Au2CdSiSeTe3 (Cm)

This crystal was built from Ag2CdSiSeTe3 (Cm) by replacing Ag by Au.

The geometry is from r2SCAN (our DFT code, 500 eV cutoff) under symmetry constraints. Values from the hybrid HSE06 (our DFT code) and PBEsol (our DFT code) follow a separate relaxation.

Computing times, on virtual CPUs of a shared AMD EPYC server
Method | k-points | One run
r2SCAN (our DFT code) | 4×4×4 | 78 s on 1 CPU
r2SCAN (VASP) | 4×4×4 | not given
PBEsol (our DFT code) | 4×4×4 | 54 s on 1 CPU
r2SCAN+rVV10+SOC (our DFT code) | 4×4×4 | 86 s on 2 CPUs
HSE06 (our DFT code) | 3×3×3 | 2.1 min on 1 CPU
One run is the wall time to compute the 8-atom cell from scratch, at fixed geometry with those k-points, plus any analysis of its bands, orbitals and charges, which differs between methods. Semilocal runs correct the energies, forces and stresses of HSE06 (our DFT code) for a coarse k-mesh, and a single run's time leaves them out.

A machine-learned potential finds that this structure, once disturbed, distorts and gains at least 24 meV per atom. Spin-orbit coupling is left out of the properties listed below, though the crystal holds Te. The HSE06 k-mesh is coarse, which can put its gap about 0.05 eV off.

Property | r2SCAN | HSE06 | PBEsol
Band gap (eV) | 0.36 | 0.51 | 0.12
Formation energy (eV/atom) | −0.176 | −0.223 | −0.095
Volume per atom (Å³) | 29.26 | 29.40 | 28.61
Harmonic-mean electron mass (m_e) | 0.085 | 0.063 | n/a
Harmonic-mean hole mass (m_e) | 0.18 | 0.16 | n/a

In r2SCAN the gap is direct; the valence edge is mainly Te p and Au d. Local-orbital PBEsol+D3 in the program SIESTA has no result, as its relaxation didn't settle in 14 steps. The hybrid r2SCAN0+SOC in our DFT code has no result, as its relaxation didn't settle in 14 steps.

At 0 K, r2SCAN finds a vibration that is very soft or unstable.

data_Au2CdSiSeTe3
_symmetry_space_group_name_H-M 'Cm'
_symmetry_Int_Tables_number 8
_cell_length_a 8.772
_cell_length_b 8.811
_cell_length_c 7.422
_cell_angle_alpha 90
_cell_angle_beta 125.29
_cell_angle_gamma 90
loop_
_atom_site_label
_atom_site_fract_x
_atom_site_fract_y
_atom_site_fract_z
Si1 0.9818 0 0.5226
Se1 0.8754 0 0.7447
Au1 0.026 0.2389 0.9943
Cd1 0.4856 0 0.5181
Te1 0.3407 0 0.7777
Te2 0.393 0.2723 0.2676